Crystal record: La3RhSe2 (I4/mmm)

The starting structure is a calculated one from the Alexandria database (agm005835091).

Method
The geometry is from r2SCAN (our DFT code, 500 eV cutoff) under symmetry constraints. Single-point runs followed with the hybrid HSE06 (our DFT code). Values from PBEsol (our DFT code) and the machine-learned potential PET-MAD-S 1.6 follow a separate relaxation.

Computing times, on virtual CPUs of a shared AMD EPYC server
Method | k-points | One run
r2SCAN (our DFT code) | 9×9×9 | 64 s on 1 CPU
r2SCAN (VASP) | 9×9×9 | not given
PBEsol (our DFT code) | 9×9×9 | 44 s on 1 CPU
r2SCAN+SOC (our DFT code) | 9×9×9 | 73 s on 2 CPUs
HSE06 (our DFT code) | 9×9×9 | 38 s on 16 CPUs
HSEsol (our DFT code) | 9×9×9 | 38 s on 16 CPUs
PET-MAD-S 1.6 | n/a | under 1 s on 1 CPU
One run is the wall time to compute the 6-atom cell from scratch, at fixed geometry with those k-points, plus any analysis of its bands, orbitals and charges, which differs between methods.

HSE06 tends to make a metal's bands too wide and its moments too large, so a GGA is often nearer to measurement. The density of states is a broadened average over interpolated bands, and can be 20% or more from the value at the Fermi level itself.

Properties
Property | r2SCAN | HSE06 | PBEsol | PET-MAD-S 1.6
Formation energy (eV/atom) | −1.736 | n/a | −1.501 | −1.783
Volume per atom (Å³) | 28.25 | n/a | 26.88 | 27.73
Bulk modulus (GPa) | n/a | n/a | 72 | 64
Density of states at E_F (states/eV per atom) | 0.71 | 0.55 | 0.78 | n/a
Shear modulus (GPa) | n/a | n/a | 31 | 30
Debye temperature from elasticity (K) | n/a | n/a | 235 | 230
Highest phonon at Γ (cm⁻¹) | n/a | n/a | 175 | 156

It has no band gap in r2SCAN. It has none in HSE06 or HSEsol either.

Stability
At 0 K, PBEsol finds no imaginary vibration at the zone centre.

Structure
data_La3RhSe2
_symmetry_space_group_name_H-M 'I4/mmm'
_symmetry_Int_Tables_number 139
_cell_length_a 4.352
_cell_length_b 4.352
_cell_length_c 17.9
_cell_angle_alpha 90
_cell_angle_beta 90
_cell_angle_gamma 90
loop_
_atom_site_label
_atom_site_fract_x
_atom_site_fract_y
_atom_site_fract_z
Se1 0 0 0.1716
Rh1 0 0 0.5
La1 0 0 0
La2 0 0 0.3472